Relaxed structures: La2CuO4

Films of La2CuO4 with (100) faces were cut to different thicknesses. Each has the bulk's composition, and bare surfaces. Indices refer to the conventional cell of the ordered crystal (I4/mmm). The in-plane lattice was held at the bulk's, and all atoms relaxed.

The (100) surface of La2CuO4 (I4/mmm), 4.0 Å film, relaxed in PBE (Quantum ESPRESSO):
14
Lattice="12.6811 0 0 0 4.0213 0 0 0 15.0093" pbc="T T F"
O 3.034 0 6.486
O 6.341 0 6.537
O 9.647 0 6.486
Cu 6.341 2.011 6.476
O 0 0 6.646
La 1.853 2.011 6.792
La 10.828 2.011 6.792
La 4.487 0 8.217
La 8.194 0 8.217
O 6.341 2.011 8.363
Cu 0 0 8.533
O 0 2.011 8.472
O 3.306 2.011 8.524
O 9.375 2.011 8.524

The (100) surface of La2CuO4 (I4/mmm), 6.0 Å film, relaxed in PBE (Quantum ESPRESSO):
21
Lattice="12.6811 0 0 0 4.0213 0 0 0 17.0187" pbc="T T F"
O 3.018 0 6.462
O 9.663 0 6.462
O 0 0 6.612
La 1.894 2.011 6.577
Cu 6.341 2.011 6.586
La 10.787 2.011 6.577
O 6.341 0 6.686
Cu 0 0 8.509
La 4.456 0 8.509
La 8.225 0 8.509
O 0 2.011 8.509
O 3.126 2.011 8.509
O 6.341 2.011 8.509
O 9.555 2.011 8.509
O 6.341 0 10.332
O 0 0 10.407
La 1.894 2.011 10.442
Cu 6.341 2.011 10.433
La 10.787 2.011 10.442
O 3.018 0 10.557
O 9.663 0 10.557

The (100) surface of La2CuO4 (I4/mmm), 8.0 Å film, relaxed in PBE (Quantum ESPRESSO):
28
Lattice="12.6811 0 0 0 4.0213 0 0 0 19.028" pbc="T T F"
O 3.027 0 6.44
O 9.654 0 6.44
O 0 0 6.574
La 1.87 2.011 6.589
Cu 6.341 2.011 6.644
La 10.811 2.011 6.589
O 6.341 0 6.685
La 4.422 0 8.37
La 8.259 0 8.37
O 0 2.011 8.389
Cu 0 0 8.469
O 3.123 2.011 8.484
O 9.559 2.011 8.484
O 6.341 2.011 8.672
O 0 0 10.356
O 3.218 0 10.544
O 9.463 0 10.544
O 6.341 0 10.639
Cu 6.341 2.011 10.559
La 1.918 2.011 10.658
La 10.763 2.011 10.658
O 0 2.011 12.343
Cu 0 0 12.384
La 4.471 0 12.439
La 8.21 0 12.439
O 6.341 2.011 12.454
O 3.314 2.011 12.588
O 9.367 2.011 12.588

The (100) surface of La2CuO4 (I4/mmm), 10.0 Å film, relaxed in PBE (Quantum ESPRESSO):
35
Lattice="12.6811 0 0 0 4.0213 0 0 0 21.0374" pbc="T T F"
O 3.009 0 6.424
O 9.672 0 6.424
La 1.884 2.011 6.587
Cu 6.341 2.011 6.632
La 10.797 2.011 6.587
O 0 0 6.673
O 6.341 0 6.708
La 4.454 0 8.406
La 8.227 0 8.406
O 0 2.011 8.505
O 3.143 2.011 8.462
O 9.538 2.011 8.462
Cu 0 0 8.552
O 6.341 2.011 8.598
O 0 0 10.519
O 3.178 0 10.519
O 6.341 0 10.519
O 9.503 0 10.519
La 1.921 2.011 10.519
Cu 6.341 2.011 10.519
La 10.76 2.011 10.519
O 6.341 2.011 12.439
Cu 0 0 12.485
O 0 2.011 12.533
La 4.454 0 12.631
La 8.227 0 12.631
O 3.143 2.011 12.575
O 9.538 2.011 12.575
O 6.341 0 14.329
O 0 0 14.365
Cu 6.341 2.011 14.406
La 1.884 2.011 14.45
La 10.797 2.011 14.45
O 3.009 0 14.614
O 9.672 0 14.614
